Relaxed structures: Mg2CdZnSe4

Films of Mg2CdZnSe4 with (11-20) faces were cut to different thicknesses. Each has the bulk's composition, and bare surfaces. Indices refer to the conventional cell of the ordered crystal (P3m1). The in-plane lattice was held at the bulk's, and all atoms relaxed.

Mg2CdZnSe4 (P3m1), relaxed in HSE06:
{"group": "P3m1", "cell": {"a": 4.201, "c": 13.72}, "sites": [["Cd", "1c", "2/3", "1/3", 0.7483], ["Mg", "1b", "1/3", "2/3", 0.0032], ["Mg", "1c", "2/3", "1/3", 0.2532], ["Se", "1b", "1/3", "2/3", 0.1911], ["Se", "1b", "1/3", "2/3", 0.6763], ["Se", "1c", "2/3", "1/3", 0.4419], ["Se", "1c", "2/3", "1/3", 0.9418], ["Zn", "1b", "1/3", "2/3", 0.496]]}

The (11-20) surface of Mg2CdZnSe4 (P3m1), 4.2 Å film, relaxed in HSE06:
16
Lattice="13.732 0 0 0 7.271 0 0 0 15.0848" pbc="T T F"
Se 4.536 1.21 6.214
Se 11.28 1.301 6.347
Se 0.963 5.953 6.308
Se 7.765 6.08 6.478
Zn 6.717 0.872 7.141
Mg 13.587 0.751 7.17
Cd 3.369 6.374 7.154
Mg 10.12 6.543 7.22
Cd 3.369 2.739 7.931
Mg 10.12 2.908 7.865
Mg 13.587 4.387 7.915
Zn 6.717 4.507 7.944
Se 7.765 2.444 8.607
Se 11.28 4.937 8.738
Se 0.963 2.318 8.777
Se 4.536 4.845 8.871

The (11-20) surface of Mg2CdZnSe4 (P3m1), 4.2 Å film, relaxed in PBEsol:
16
Lattice="13.6455 0 0 0 7.22 0 0 0 15.0848" pbc="T T F"
Se 4.508 1.167 6.212
Se 11.227 1.338 6.324
Se 0.972 5.899 6.273
Se 7.706 6.036 6.483
Mg 13.504 0.722 7.203
Zn 6.663 0.861 7.156
Cd 3.343 6.302 7.177
Mg 10.047 6.556 7.251
Mg 10.047 2.946 7.834
Cd 3.343 2.692 7.907
Mg 13.504 4.332 7.882
Zn 6.663 4.471 7.929
Se 7.706 2.426 8.602
Se 0.972 2.288 8.812
Se 11.227 4.948 8.76
Se 4.508 4.777 8.873

The (11-20) surface of Mg2CdZnSe4 (P3m1), 4.2 Å film, relaxed in r2SCAN:
16
Lattice="13.7086 0 0 0 7.2532 0 0 0 15.0848" pbc="T T F"
Se 4.537 1.213 6.195
Se 11.261 1.298 6.349
Se 0.974 5.927 6.31
Se 7.736 6.064 6.493
Zn 6.694 0.87 7.139
Mg 13.569 0.742 7.165
Cd 3.374 6.368 7.168
Mg 10.092 6.532 7.229
Cd 3.374 2.741 7.917
Mg 10.092 2.905 7.856
Mg 13.569 4.369 7.92
Zn 6.694 4.496 7.946
Se 7.736 2.438 8.592
Se 11.261 4.925 8.735
Se 0.974 2.3 8.774
Se 4.537 4.84 8.89

The (11-20) surface of Mg2CdZnSe4 (P3m1), 6.3 Å film, relaxed in HSE06:
24
Lattice="13.732 0 0 0 7.271 0 0 0 17.1697" pbc="T T F"
Se 4.5 1.371 6.266
Se 0.833 5.902 6.34
Se 11.143 1.347 6.362
Se 7.68 5.968 6.465
Mg 13.542 0.86 6.821
Cd 3.307 6.425 6.782
Mg 10.116 6.404 6.842
Zn 6.721 0.831 6.967
Se 0.928 2.338 8.585
Cd 3.672 2.36 8.585
Se 7.74 2.405 8.585
Mg 10.398 2.413 8.585
Mg 0.147 4.833 8.585
Se 4.479 4.894 8.585
Zn 7.005 4.896 8.585
Se 11.228 4.896 8.585
Zn 6.721 0.831 10.203
Mg 13.542 0.86 10.348
Mg 10.116 6.404 10.328
Cd 3.307 6.425 10.388
Se 7.68 5.968 10.704
Se 11.143 1.347 10.808
Se 0.833 5.902 10.83
Se 4.5 1.371 10.904

The (11-20) surface of Mg2CdZnSe4 (P3m1), 6.3 Å film, relaxed in PBEsol:
24
Lattice="13.6455 0 0 0 7.22 0 0 0 17.1697" pbc="T T F"
Se 4.481 1.365 6.279
Se 11.067 1.366 6.343
Se 0.849 5.836 6.325
Se 7.599 5.92 6.477
Mg 13.455 0.834 6.83
Cd 3.286 6.396 6.838
Mg 10.035 6.38 6.859
Zn 6.666 0.815 7.024
Se 0.94 2.311 8.585
Cd 3.648 2.314 8.585
Se 7.688 2.406 8.585
Mg 10.349 2.401 8.585
Mg 0.18 4.805 8.585
Se 4.457 4.832 8.585
Zn 6.953 4.869 8.585
Se 11.177 4.879 8.585
Zn 6.666 0.815 10.146
Mg 13.455 0.834 10.339
Cd 3.286 6.396 10.332
Mg 10.035 6.38 10.31
Se 7.599 5.92 10.693
Se 11.067 1.366 10.826
Se 0.849 5.836 10.845
Se 4.481 1.365 10.891

The (11-20) surface of Mg2CdZnSe4 (P3m1), 6.3 Å film, relaxed in r2SCAN:
24
Lattice="13.7086 0 0 0 7.2532 0 0 0 17.1697" pbc="T T F"
Se 4.509 1.372 6.264
Se 0.835 5.886 6.342
Se 11.121 1.345 6.364
Se 7.654 5.955 6.477
Mg 13.521 0.864 6.815
Cd 3.304 6.417 6.8
Mg 10.095 6.384 6.839
Zn 6.704 0.823 6.996
Se 0.932 2.33 8.585
Cd 3.672 2.339 8.585
Se 7.719 2.408 8.585
Mg 10.374 2.41 8.585
Mg 0.149 4.819 8.585
Se 4.48 4.872 8.585
Zn 6.985 4.886 8.585
Se 11.209 4.884 8.585
Zn 6.704 0.823 10.174
Mg 10.095 6.384 10.331
Mg 13.521 0.864 10.355
Cd 3.304 6.417 10.37
Se 7.654 5.955 10.693
Se 11.121 1.345 10.806
Se 0.835 5.886 10.828
Se 4.509 1.372 10.906

The (11-20) surface of Mg2CdZnSe4 (P3m1), 8.3 Å film, relaxed in HSE06:
32
Lattice="13.732 0 0 0 7.271 0 0 0 19.2545" pbc="T T F"
Se 4.513 1.326 6.184
Se 11.119 1.308 6.304
Se 0.835 5.939 6.295
Se 7.661 5.997 6.497
Mg 13.483 0.829 6.923
Cd 3.288 6.441 6.869
Mg 10.065 6.437 7.004
Zn 6.681 0.837 7.068
Cd 3.579 2.399 8.378
Mg 10.357 2.446 8.436
Mg 0.102 4.817 8.454
Zn 6.96 4.855 8.529
Se 0.891 2.358 8.605
Se 7.732 2.418 8.625
Se 4.461 4.879 8.619
Se 11.216 4.88 8.649
Se 4.461 1.244 10.635
Se 11.216 1.245 10.605
Se 0.891 5.994 10.65
Se 7.732 6.054 10.629
Zn 6.96 1.219 10.726
Mg 0.102 1.181 10.801
Mg 10.357 6.081 10.819
Cd 3.579 6.035 10.877
Zn 6.681 4.472 12.186
Mg 10.065 2.802 12.251
Mg 13.483 4.465 12.331
Cd 3.288 2.806 12.386
Se 7.661 2.361 12.757
Se 0.835 2.303 12.96
Se 11.119 4.944 12.951
Se 4.513 4.962 13.07

The (11-20) surface of Mg2CdZnSe4 (P3m1), 8.3 Å film, relaxed in PBEsol:
32
Lattice="13.6455 0 0 0 7.22 0 0 0 19.2545" pbc="T T F"
Se 4.495 1.318 6.203
Se 11.038 1.315 6.284
Se 0.856 5.884 6.282
Se 7.577 5.947 6.53
Cd 3.266 6.418 6.939
Mg 13.384 0.798 6.954
Zn 6.623 0.821 7.128
Mg 9.973 6.42 7.058
Cd 3.561 2.362 8.387
Mg 10.299 2.44 8.425
Mg 0.131 4.783 8.448
Se 0.905 2.332 8.612
Se 7.675 2.413 8.637
Se 4.437 4.826 8.637
Zn 6.909 4.824 8.558
Se 11.165 4.86 8.67
Se 4.437 1.216 10.618
Se 11.165 1.25 10.585
Se 0.905 5.942 10.642
Se 7.675 6.023 10.617
Zn 6.909 1.214 10.697
Mg 0.131 1.173 10.807
Mg 10.299 6.05 10.829
Cd 3.561 5.972 10.868
Zn 6.623 4.431 12.126
Mg 9.973 2.81 12.196
Cd 3.266 2.807 12.315
Mg 13.384 4.408 12.301
Se 7.577 2.337 12.725
Se 0.856 2.274 12.972
Se 11.038 4.925 12.971
Se 4.495 4.928 13.052

The (11-20) surface of Mg2CdZnSe4 (P3m1), 8.3 Å film, relaxed in r2SCAN:
32
Lattice="13.7086 0 0 0 7.2532 0 0 0 19.2545" pbc="T T F"
Se 4.524 1.328 6.177
Se 11.095 1.306 6.306
Se 0.845 5.923 6.302
Se 7.63 5.981 6.521
Mg 13.461 0.83 6.911
Cd 3.291 6.439 6.897
Mg 10.04 6.417 7.002
Zn 6.663 0.832 7.094
Cd 3.574 2.385 8.37
Mg 10.335 2.441 8.439
Mg 0.104 4.804 8.458
Zn 6.943 4.844 8.547
Se 0.891 2.349 8.6
Se 7.712 2.418 8.626
Se 4.461 4.86 8.632
Se 11.198 4.87 8.648
Se 4.461 1.233 10.623
Se 11.198 1.243 10.606
Se 7.712 6.044 10.628
Zn 6.943 1.217 10.708
Se 0.891 5.975 10.655
Mg 0.104 1.177 10.796
Mg 10.335 6.067 10.816
Cd 3.574 6.011 10.884
Zn 6.663 4.458 12.16
Mg 10.04 2.791 12.253
Mg 13.461 4.457 12.344
Cd 3.291 2.813 12.357
Se 7.63 2.355 12.733
Se 11.095 4.932 12.948
Se 0.845 2.296 12.953
Se 4.524 4.955 13.077

The (11-20) surface of Mg2CdZnSe4 (P3m1), 10.4 Å film, relaxed in HSE06:
40
Lattice="13.732 0 0 0 7.271 0 0 0 21.3393" pbc="T T F"
Se 4.503 1.354 6.194
Se 11.087 1.331 6.331
Se 0.808 5.934 6.291
Se 7.634 5.995 6.523
Cd 3.268 6.456 6.787
Mg 13.463 0.838 6.873
Mg 10.049 6.433 6.941
Zn 6.664 0.84 7.072
Cd 3.579 2.383 8.425
Se 0.887 2.372 8.535
Mg 10.336 2.424 8.506
Mg 0.087 4.828 8.477
Se 4.458 4.868 8.507
Se 7.714 2.427 8.632
Zn 6.955 4.866 8.582
Se 11.208 4.86 8.556
Mg 0.051 1.202 10.67
Se 4.462 1.234 10.67
Zn 6.954 1.198 10.67
Se 11.18 1.23 10.67
Se 0.843 6.012 10.67
Cd 3.513 6.029 10.67
Se 7.733 6.05 10.67
Mg 10.352 6.048 10.67
Se 7.714 2.427 12.707
Se 0.887 2.372 12.804
Mg 10.336 2.424 12.834
Se 4.458 4.868 12.832
Zn 6.955 4.866 12.757
Se 11.208 4.86 12.784
Cd 3.579 2.383 12.914
Mg 0.087 4.828 12.862
Zn 6.664 0.84 14.268
Mg 10.049 6.433 14.398
Mg 13.463 0.838 14.467
Cd 3.268 6.456 14.552
Se 7.634 5.995 14.816
Se 11.087 1.331 15.008
Se 0.808 5.934 15.048
Se 4.503 1.354 15.146

The (11-20) surface of Mg2CdZnSe4 (P3m1), 10.4 Å film, relaxed in PBEsol:
40
Lattice="13.6455 0 0 0 7.22 0 0 0 21.3393" pbc="T T F"
Se 4.484 1.352 6.227
Se 11.003 1.346 6.321
Se 0.828 5.873 6.283
Se 7.545 5.947 6.564
Mg 13.364 0.804 6.9
Cd 3.246 6.435 6.866
Mg 9.956 6.415 6.985
Zn 6.605 0.828 7.149
Cd 3.562 2.349 8.449
Se 0.902 2.344 8.538
Mg 10.272 2.414 8.511
Mg 0.118 4.793 8.478
Se 4.433 4.818 8.531
Zn 6.901 4.837 8.618
Se 11.157 4.835 8.557
Se 7.653 2.422 8.662
Mg 0.064 1.195 10.67
Se 4.446 1.214 10.67
Zn 6.912 1.185 10.67
Se 11.114 1.228 10.67
Se 0.853 5.964 10.67
Cd 3.495 5.981 10.67
Se 7.675 6.011 10.67
Mg 10.294 6.001 10.67
Se 7.653 2.422 12.677
Zn 6.901 4.837 12.722
Se 0.902 2.344 12.801
Mg 10.272 2.414 12.828
Se 4.433 4.818 12.808
Se 11.157 4.835 12.782
Cd 3.562 2.349 12.89
Mg 0.118 4.793 12.862
Zn 6.605 0.828 14.191
Mg 13.364 0.804 14.439
Mg 9.956 6.415 14.354
Cd 3.246 6.435 14.473
Se 7.545 5.947 14.775
Se 11.003 1.346 15.018
Se 4.484 1.352 15.113
Se 0.828 5.873 15.056

The (11-20) surface of Mg2CdZnSe4 (P3m1), 10.4 Å film, relaxed in r2SCAN:
40
Lattice="13.7086 0 0 0 7.2532 0 0 0 21.3393" pbc="T T F"
Se 4.516 1.358 6.196
Se 11.063 1.33 6.336
Se 0.815 5.92 6.296
Se 7.607 5.981 6.55
Cd 3.269 6.454 6.813
Mg 13.441 0.84 6.866
Mg 10.027 6.414 6.942
Zn 6.649 0.835 7.108
Cd 3.577 2.367 8.429
Se 0.889 2.363 8.536
Mg 10.312 2.42 8.51
Mg 0.09 4.814 8.478
Se 4.459 4.85 8.515
Se 7.693 2.426 8.647
Se 11.19 4.848 8.557
Zn 6.937 4.856 8.6
Mg 0.05 1.198 10.67
Se 4.463 1.224 10.67
Zn 6.939 1.192 10.67
Se 11.159 1.229 10.67
Se 0.838 5.993 10.67
Cd 3.502 6.007 10.67
Se 7.714 6.036 10.67
Mg 10.331 6.033 10.67
Se 7.693 2.426 12.693
Zn 6.937 4.856 12.74
Se 0.889 2.363 12.803
Mg 10.312 2.42 12.83
Se 4.459 4.85 12.825
Se 11.19 4.848 12.782
Cd 3.577 2.367 12.91
Mg 0.09 4.814 12.862
Zn 6.649 0.835 14.232
Mg 10.027 6.414 14.397
Mg 13.441 0.84 14.474
Cd 3.269 6.454 14.526
Se 7.607 5.981 14.789
Se 11.063 1.33 15.003
Se 0.815 5.92 15.043
Se 4.516 1.358 15.143
